Relaxed structures: GeSi2N4

One point defect at a time was put into GeSi2N4: N vacancy (site 3 of 4); Ge-on-Si antisite (6-fold site). The perfect cell has 28 atoms. Its lattice was held, and the atoms relaxed.

A neutral N vacancy (site 3 of 4) in GeSi2N4 (R3m), 28-atom cell, relaxed in PBEsol (VASP):
27
Lattice="-5.5804 0 0 2.7902 4.8328 0 2.7902 1.6109 -9.1615" pbc="T T T"
Ge 2.787 4.834 -8.595
Ge 0.055 3.19 -8.003
N -1.451 4.06 -7.38
N 0.062 1.479 -7.288
N -2.747 1.586 -7.349
N 1.541 4.04 -7.288
Si 2.913 3.191 -6.329
Si 4.274 5.548 -6.329
Si 1.449 5.607 -6.243
N 2.836 4.806 -5.289
N -1.422 2.375 -5.234
N 0.022 4.876 -5.234
Si 0.033 3.203 -4.553
Ge -2.934 1.694 -4.109
Ge 2.735 4.865 -3.417
N -4.137 0.901 -2.772
N -1.567 0.905 -2.806
N -2.849 3.132 -2.772
N -0.061 3.257 -2.717
Si -1.436 2.425 -1.742
Si 1.358 2.438 -1.714
Si -0.028 4.864 -1.742
N -2.81 1.623 -0.719
N -0.029 1.683 -0.645
N -1.356 4.005 -0.632
N 1.318 4.016 -0.645
Si -0.01 0.006 -0.024

A neutral Ge-on-Si antisite (6-fold site) in GeSi2N4 (R3m), 28-atom cell, relaxed in PBEsol (VASP):
28
Lattice="-5.5804 0 0 2.7902 4.8328 0 2.7902 1.6109 -9.1615" pbc="T T T"
Ge 2.774 4.842 -8.578
Ge 0.004 3.219 -7.99
N -0.004 1.493 -7.334
N -2.791 1.611 -7.349
N -1.499 4.088 -7.346
N 1.495 4.09 -7.334
Si 2.79 3.224 -6.299
Si 1.397 5.637 -6.299
Si 4.183 5.637 -6.299
N 2.791 4.832 -5.303
N -1.451 2.38 -5.243
N 1.454 2.383 -5.231
N 0.004 4.9 -5.243
Si -0.005 3.225 -4.611
Ge -2.773 1.601 -4.019
Ge 2.799 4.828 -3.438
N -4.058 0.818 -2.802
N -1.484 0.857 -2.764
N -2.737 3.105 -2.802
N -0.042 3.246 -2.799
Si -1.396 2.414 -1.718
Ge 1.394 2.417 -1.718
Si 0.001 4.835 -1.718
N -2.747 1.586 -0.695
N -0.052 1.674 -0.613
N -1.35 4.001 -0.65
N 1.315 4.041 -0.613
Si -0.01 0.006 0
